Relaxed structures: Rb2Li2ThO4

Biaxial strain was applied to Rb2Li2ThO4 in the (010) plane. Positive strain is tensile. Indices refer to the conventional cell of the ordered crystal (C2/m). The atoms and the rest of the lattice relaxed, so that the only stress is the imposed one.

Rb2Li2ThO4 (C2/m), relaxed in rMS-RPBEl (VASP):
{"group": "C2/m", "cell": {"a": 12.954, "b": 3.665, "c": 6.994, "beta": 112.49}, "sites": [["Li", "4i", 0.1825, 0.5, 0.9757], ["O", "4i", 0.016, 0.5, 0.7982], ["O", "4i", 0.1924, 0, 0.1186], ["Rb", "4i", 0.1444, 0, 0.5838], ["Th", "2a", 0, 0, 0]]}

Rb2Li2ThO4 (C2/m), +0.75% biaxial strain in the (010) plane, relaxed in r2SCAN (our DFT code):
{"group": "C2/m", "cell": {"a": 12.881, "b": 3.616, "c": 6.787, "beta": 111.5}, "sites": [["Li", "4i", 0.1847, 0.5, 0.98], ["O", "4i", 0.0201, 0.5, 0.7945], ["O", "4i", 0.1928, 0, 0.1228], ["Rb", "4i", 0.1428, 0, 0.5788], ["Th", "2a", 0, 0, 0]]}

Rb2Li2ThO4 (C2/m), +0.75% biaxial strain in the (010) plane, relaxed in PBEsol (our DFT code):
{"group": "C2/m", "cell": {"a": 12.826, "b": 3.602, "c": 6.734, "beta": 111.69}, "sites": [["Li", "4i", 0.1841, 0.5, 0.9802], ["O", "4i", 0.0194, 0.5, 0.7945], ["O", "4i", 0.193, 0, 0.1243], ["Rb", "4i", 0.1429, 0, 0.5798], ["Th", "2a", 0, 0, 0]]}

Rb2Li2ThO4 (C2/m), +0.75% biaxial strain in the (010) plane, relaxed in r2SCAN+D3(BJ)-ATM (our DFT code):
{"group": "C2/m", "cell": {"a": 12.832, "b": 3.603, "c": 6.72, "beta": 111.19}, "sites": [["Li", "4i", 0.185, 0.5, 0.9804], ["O", "4i", 0.021, 0.5, 0.793], ["O", "4i", 0.1929, 0, 0.1247], ["Rb", "4i", 0.1427, 0, 0.5762], ["Th", "2a", 0, 0, 0]]}

Rb2Li2ThO4 (C2/m), +0.75% biaxial strain in the (010) plane, relaxed in rMS-RPBEl (VASP):
{"group": "C2/m", "cell": {"a": 13.056, "b": 3.659, "c": 7.016, "beta": 111.98}, "sites": [["Li", "4i", 0.1838, 0.5, 0.9819], ["O", "4i", 0.0175, 0.5, 0.8004], ["O", "4i", 0.1915, 0, 0.1181], ["Rb", "4i", 0.144, 0, 0.5859], ["Th", "2a", 0, 0, 0]]}

Rb2Li2ThO4 (C2/m), +1.5% biaxial strain in the (010) plane, relaxed in r2SCAN (our DFT code):
{"group": "C2/m", "cell": {"a": 12.977, "b": 3.609, "c": 6.837, "beta": 111.5}, "sites": [["Li", "4i", 0.1847, 0.5, 0.9805], ["O", "4i", 0.0201, 0.5, 0.7954], ["O", "4i", 0.1921, 0, 0.1209], ["Rb", "4i", 0.1426, 0, 0.5808], ["Th", "2a", 0, 0, 0]]}

Rb2Li2ThO4 (C2/m), +1.5% biaxial strain in the (010) plane, relaxed in PBEsol (our DFT code):
{"group": "C2/m", "cell": {"a": 12.921, "b": 3.595, "c": 6.784, "beta": 111.69}, "sites": [["Li", "4i", 0.1841, 0.5, 0.9807], ["O", "4i", 0.0194, 0.5, 0.7956], ["O", "4i", 0.1923, 0, 0.1225], ["Rb", "4i", 0.1427, 0, 0.5819], ["Th", "2a", 0, 0, 0]]}

Rb2Li2ThO4 (C2/m), +1.5% biaxial strain in the (010) plane, relaxed in r2SCAN+D3(BJ)-ATM (our DFT code):
{"group": "C2/m", "cell": {"a": 12.928, "b": 3.596, "c": 6.77, "beta": 111.19}, "sites": [["Li", "4i", 0.1851, 0.5, 0.9809], ["O", "4i", 0.0209, 0.5, 0.7939], ["O", "4i", 0.1922, 0, 0.1229], ["Rb", "4i", 0.1425, 0, 0.5779], ["Th", "2a", 0, 0, 0]]}

Rb2Li2ThO4 (C2/m), +2.25% biaxial strain in the (010) plane, relaxed in r2SCAN (our DFT code):
{"group": "C2/m", "cell": {"a": 13.073, "b": 3.603, "c": 6.888, "beta": 111.5}, "sites": [["Li", "4i", 0.1848, 0.5, 0.9812], ["O", "4i", 0.02, 0.5, 0.7964], ["O", "4i", 0.1915, 0, 0.1191], ["Rb", "4i", 0.1425, 0, 0.5831], ["Th", "2a", 0, 0, 0]]}

Rb2Li2ThO4 (C2/m), +2.25% biaxial strain in the (010) plane, relaxed in PBEsol (our DFT code):
{"group": "C2/m", "cell": {"a": 13.017, "b": 3.589, "c": 6.835, "beta": 111.69}, "sites": [["Li", "4i", 0.184, 0.5, 0.9813], ["O", "4i", 0.0194, 0.5, 0.7967], ["O", "4i", 0.1916, 0, 0.1206], ["Rb", "4i", 0.1427, 0, 0.5844], ["Th", "2a", 0, 0, 0]]}

Rb2Li2ThO4 (C2/m), +2.25% biaxial strain in the (010) plane, relaxed in r2SCAN+D3(BJ)-ATM (our DFT code):
{"group": "C2/m", "cell": {"a": 13.023, "b": 3.589, "c": 6.82, "beta": 111.19}, "sites": [["Li", "4i", 0.1851, 0.5, 0.9815], ["O", "4i", 0.0208, 0.5, 0.7948], ["O", "4i", 0.1916, 0, 0.1211], ["Rb", "4i", 0.1424, 0, 0.5799], ["Th", "2a", 0, 0, 0]]}

Rb2Li2ThO4 (C2/m), +2.25% biaxial strain in the (010) plane, other dimensions held, relaxed in r2SCAN (our DFT code):
{"group": "C2/m", "cell": {"a": 13.073, "b": 3.624, "c": 6.888, "beta": 111.5}, "sites": [["Li", "4i", 0.1846, 0.5, 0.9811], ["O", "4i", 0.0199, 0.5, 0.7973], ["O", "4i", 0.1914, 0, 0.1185], ["Rb", "4i", 0.1427, 0, 0.5839], ["Th", "2a", 0, 0, 0]]}

Rb2Li2ThO4 (C2/m), +2.25% biaxial strain in the (010) plane, other dimensions held, relaxed in PBEsol (our DFT code):
{"group": "C2/m", "cell": {"a": 13.017, "b": 3.609, "c": 6.835, "beta": 111.69}, "sites": [["Li", "4i", 0.1839, 0.5, 0.9812], ["O", "4i", 0.0193, 0.5, 0.7975], ["O", "4i", 0.1915, 0, 0.12], ["Rb", "4i", 0.1429, 0, 0.5851], ["Th", "2a", 0, 0, 0]]}

Rb2Li2ThO4 (C2/m), +2.25% biaxial strain in the (010) plane, other dimensions held, relaxed in r2SCAN+D3(BJ)-ATM (our DFT code):
{"group": "C2/m", "cell": {"a": 13.023, "b": 3.611, "c": 6.82, "beta": 111.19}, "sites": [["Li", "4i", 0.1849, 0.5, 0.9813], ["O", "4i", 0.0207, 0.5, 0.7957], ["O", "4i", 0.1915, 0, 0.1206], ["Rb", "4i", 0.1425, 0, 0.5806], ["Th", "2a", 0, 0, 0]]}

Rb2Li2ThO4 (C2/m), +2.25% biaxial strain in the (010) plane, other dimensions held, relaxed in rMS-RPBEl (VASP):
{"group": "C2/m", "cell": {"a": 13.251, "b": 3.665, "c": 7.12, "beta": 111.98}, "sites": [["Li", "4i", 0.1837, 0.5, 0.9852], ["O", "4i", 0.0175, 0.5, 0.8035], ["O", "4i", 0.1901, 0, 0.1143], ["Rb", "4i", 0.144, 0, 0.5921], ["Th", "2a", 0, 0, 0]]}
